Cd2PtZn (P4/mmm)

This crystal was modelled from Li2PtZn (P4/mmm; itself made from AuCd by substitution) by replacing Li by Cd.

How was it computed?
The geometry is from PBEsol (VASP, 520 eV cutoff) under symmetry constraints. Values from the machine-learned potential SevenNet-l3i5 follow a separate relaxation.

Computing times, on virtual CPUs of a shared server
Method | k-points | One run
PBEsol (VASP) | 11×11×7 | 69 s on 1 CPU
r2SCAN (VASP) | 11×11×7 | 2.8 min on 2 CPUs
SevenNet-l3i5 | n/a | under 1 s on 1 CPU
One run is the wall time to compute the 4-atom cell from scratch, at fixed geometry with those k-points, plus any analysis of its bands, orbitals and charges, which differs between methods.

A machine-learned potential finds that this structure, once disturbed, distorts and gains at least 11 meV per atom. The density of states is a broadened average over interpolated bands, and can be 20% or more from the value at the Fermi level itself. The Fermi velocity is from interpolated bands, which at times puts it 10 to 20% too low.

What does the calculation predict?
Property | Method and value
Formation energy (eV/atom) | PBEsol gives −0.124, SevenNet-l3i5 gives −0.182
Volume per atom (Å³) | PBEsol gives 17.26, SevenNet-l3i5 gives 18.28
Density of states at E_F (states/eV per atom) | PBEsol gives 0.37
Mean Fermi velocity (10⁵ m/s) | PBEsol gives 9.0

It has no band gap in PBEsol.

What is known of its stability?
At 0 K, SevenNet-l3i5 finds almost no stiffness against one strain.

Where are the atoms?
The crystal is tetragonal (P4/mmm). Its primitive cell in extended XYZ format, in Å:
4
Lattice="3.4917 0 0 0 3.4917 0 0 0 5.662" pbc="T T T"
Cd 0 0 4.259
Cd 0 0 1.403
Zn 1.746 1.746 2.831
Pt 1.746 1.746 0